Relaxed structures: AuCl

Biaxial strain was applied to a sheet of AuCl in its plane. Positive strain is tensile. Only the atoms relaxed in the strained cells.

A sheet of AuCl, -1% biaxial strain in its plane, relaxed in PBE (GPAW) (doubtful):
4
Lattice="4.3213 0.0239 0 0.0239 4.3213 0 0 0 16.8292" pbc="T T F"
Cl 0.012 2.161 6.597
Au 1.086 1.086 8.415
Au 3.259 3.259 8.415
Cl 2.161 0.012 10.233

A sheet of AuCl, -0.5% biaxial strain in its plane, relaxed in PBE (GPAW) (doubtful):
4
Lattice="4.3431 0.0241 0 0.0241 4.3431 0 0 0 16.8292" pbc="T T F"
Cl 0.012 2.172 6.606
Au 1.092 1.092 8.415
Au 3.275 3.275 8.415
Cl 2.172 0.012 10.223

A sheet of AuCl, +0.5% biaxial strain in its plane, relaxed in PBE (GPAW) (doubtful):
4
Lattice="4.3868 0.0243 0 0.0243 4.3868 0 0 0 16.8292" pbc="T T F"
Cl 0.012 2.193 6.625
Au 1.103 1.103 8.415
Au 3.308 3.308 8.415
Cl 2.193 0.012 10.205

A sheet of AuCl, +1% biaxial strain in its plane, relaxed in PBE (GPAW) (doubtful):
4
Lattice="4.4086 0.0244 0 0.0244 4.4086 0 0 0 16.8292" pbc="T T F"
Cl 0.012 2.204 6.634
Au 1.108 1.108 8.415
Au 3.325 3.325 8.415
Cl 2.204 0.012 10.195
